Relaxed structures: GaSnB2

In GaSnB2 at 7.5 GPa, every B atom was replaced by C, O, P or As. Each began in the structure of GaSnB2, and the atoms and the lattice relaxed at 7.5 GPa within its symmetry.

GaSnB2 (R-3m), at 7.5 GPa, relaxed in r2SCAN (our DFT code):
{"group": "R-3m", "cell": {"a": 3.346, "c": 15.777}, "sites": [["B", "6c", 0, 0, 0.2592], ["Ga", "3a", 0, 0, 0], ["Sn", "3b", 0, 0, 0.5]]}

GaSnB2 (R-3m), at 7.5 GPa, relaxed in r2SCAN+D3(BJ)-ATM (our DFT code):
{"group": "R-3m", "cell": {"a": 3.337, "c": 15.712}, "sites": [["B", "6c", 0, 0, 0.2592], ["Ga", "3a", 0, 0, 0], ["Sn", "3b", 0, 0, 0.5]]}

GaSnC2 (R-3m), at 7.5 GPa, relaxed in r2SCAN (our DFT code):
{"group": "R-3m", "cell": {"a": 3.198, "c": 15.43}, "sites": [["C", "6c", 0, 0, 0.2542], ["Ga", "3a", 0, 0, 0], ["Sn", "3b", 0, 0, 0.5]]}

GaSnO2 (R-3m), at 7.5 GPa, relaxed in r2SCAN (our DFT code):
{"group": "R-3m", "cell": {"a": 2.968, "c": 19.219}, "sites": [["Ga", "3a", 0, 0, 0], ["O", "6c", 0, 0, 0.28], ["Sn", "3b", 0, 0, 0.5]]}

GaSnO2 (R-3m), at 7.5 GPa, relaxed in PBE (VASP):
{"group": "R-3m", "cell": {"a": 3.008, "c": 19.328}, "sites": [["Ga", "3a", 0, 0, 0], ["O", "6c", 0, 0, 0.2794], ["Sn", "3b", 0, 0, 0.5]]}

GaSnP2 (R-3m), at 7.5 GPa, relaxed in r2SCAN (our DFT code):
{"group": "R-3m", "cell": {"a": 3.684, "c": 18.021}, "sites": [["Ga", "3a", 0, 0, 0], ["P", "6c", 0, 0, 0.2564], ["Sn", "3b", 0, 0, 0.5]]}

GaSnP2 (R-3m), at 7.5 GPa, relaxed in PBE (VASP):
{"group": "R-3m", "cell": {"a": 3.703, "c": 18.109}, "sites": [["Ga", "3a", 0, 0, 0], ["P", "6c", 0, 0, 0.2569], ["Sn", "3b", 0, 0, 0.5]]}

GaSnAs2 (R-3m), at 7.5 GPa, relaxed in r2SCAN (our DFT code):
{"group": "R-3m", "cell": {"a": 3.812, "c": 18.66}, "sites": [["As", "6c", 0, 0, 0.257], ["Ga", "3a", 0, 0, 0], ["Sn", "3b", 0, 0, 0.5]]}

GaSnAs2 (R-3m), at 7.5 GPa, relaxed in PBE (VASP):
{"group": "R-3m", "cell": {"a": 3.842, "c": 18.813}, "sites": [["As", "6c", 0, 0, 0.2575], ["Ga", "3a", 0, 0, 0], ["Sn", "3b", 0, 0, 0.5]]}

GaSnAs2 (R-3m), at 7.5 GPa, relaxed in r2SCAN+D3(BJ)-ATM (our DFT code):
{"group": "R-3m", "cell": {"a": 3.796, "c": 18.592}, "sites": [["As", "6c", 0, 0, 0.257], ["Ga", "3a", 0, 0, 0], ["Sn", "3b", 0, 0, 0.5]]}
